Relaxed structures: GaAs

In GaAs, every Ga atom was replaced by Al or In. Each began in the structure of GaAs, and the atoms and the lattice relaxed within its symmetry.

InAs (P63mc), relaxed in PBEsol+D3(BJ) (SIESTA):
{"group": "P6_3mc", "cell": {"a": 4.277, "c": 7.03}, "sites": [["As", "2b", "1/3", "2/3", 0.1254], ["In", "2b", "1/3", "2/3", 0.4996]]}

AlAs (P63mc), held on the lattice of GaAs, relaxed in PBEsol (VASP):
{"group": "P6_3mc", "cell": {"a": 3.99, "c": 6.575}, "sites": [["Al", "2b", "1/3", "2/3", 0.4995], ["As", "2b", "1/3", "2/3", 0.1255]]}
